Relaxed structures: WC

A uniaxial stress strained WC along [100]. Positive strain is tensile. The atoms and the rest of the lattice relaxed, so that the only stress is the imposed one.

WC (Cmcm), -1.2% uniaxial strain along [100], relaxed in PBEsol (GPAW):
{"group": "Cmcm", "cell": {"a": 2.988, "b": 9.824, "c": 2.983}, "sites": [["C", "4c", 0, 0.3698, 0.25], ["W", "4c", 0, 0.1478, 0.25]]}

WC (Cmcm), -2.4% uniaxial strain along [100], relaxed in PBEsol (GPAW):
{"group": "Cmcm", "cell": {"a": 2.951, "b": 9.877, "c": 2.998}, "sites": [["C", "4c", 0, 0.3703, 0.75], ["W", "4c", 0, 0.1486, 0.75]]}

WC (Cmcm), -3.6% uniaxial strain along [100], relaxed in PBEsol (GPAW):
{"group": "Cmcm", "cell": {"a": 2.915, "b": 9.914, "c": 3.014}, "sites": [["C", "4c", 0, 0.3708, 0.75], ["W", "4c", 0, 0.1491, 0.75]]}

WC (Cmcm), -3.6% uniaxial strain along [100], other dimensions held, relaxed in PBEsol (GPAW):
{"group": "Cmcm", "cell": {"a": 2.915, "b": 9.787, "c": 2.968}, "sites": [["C", "4c", 0, 0.3731, 0.75], ["W", "4c", 0, 0.1479, 0.75]]}
